InGa2Al2As5 (Cm)

This crystal was modelled from InGa2Al2Sb5 (Cm; itself made from AlSb by substitution) by replacing Sb by As.

GPAW relaxed the cell in PBE, with GPAW's PBE PAW data sets, plane waves to 550 eV, Gaussian smearing of 0.02 eV. That geometry also served for the hybrid HSE06@PBE (GPAW) and r2SCAN (VASP). A copy was also relaxed with the machine-learned potential SevenNet-l3i5.

Computing times, on virtual CPUs of a shared server
Method | k-points | One run
PBE (GPAW) | 6×6×6 | 3.4 min on 6 CPUs
r2SCAN (VASP) | 6×6×6 | not given
HSE06@PBE (GPAW) | 4×4×4 | 11 min on 6 CPUs
SevenNet-l3i5 | n/a | under 1 s on 1 CPU
One run is the wall time to compute the 10-atom cell from scratch, at fixed geometry with those k-points, plus any analysis of its bands, orbitals and charges, which differs between methods.

The crystal is monoclinic (Cm). Its primitive cell in fractional coordinates:
a, b, c = 4.124, 7.142, 9.222 Å; α, β, γ = 75.07°, 102.92°, 106.78°
Al 0.603 0.803 0.403
Al 0.4029 0.1981 0.6078
Ga 0.9968 0.9967 0.9969
Ga 0.1973 0.6036 0.7911
In 0.7996 0.3987 0.2005
As 0.5895 0.0306 0.1485
As 0.4114 0.4538 0.369
As 0.2023 0.8588 0.5458
As 0.0008 0.2499 0.7518
As 0.7964 0.657 0.9357

Al has 4 As at 2.47 to 2.50 Å; In has 4 As at 2.63 to 2.65 Å; Ga has 4 As at 2.50 to 2.52 Å.

Property | Method and value
Band gap (eV) | PBE gives 0.56, HSE06@PBE gives 1.21, r2SCAN gives 1.01
Formation energy (eV/atom) | PBE gives −0.374, SevenNet-l3i5 gives −0.383
Volume per atom (Å³) | PBE gives 24.80, SevenNet-l3i5 gives 24.86
Bulk modulus (GPa) | SevenNet-l3i5 gives 59

In PBE the gap is direct; the valence edge is mainly As p; the conduction edge is mainly As s and Ga s.

At 0 K, SevenNet-l3i5 finds no imaginary vibration in a supercell of 80 atoms.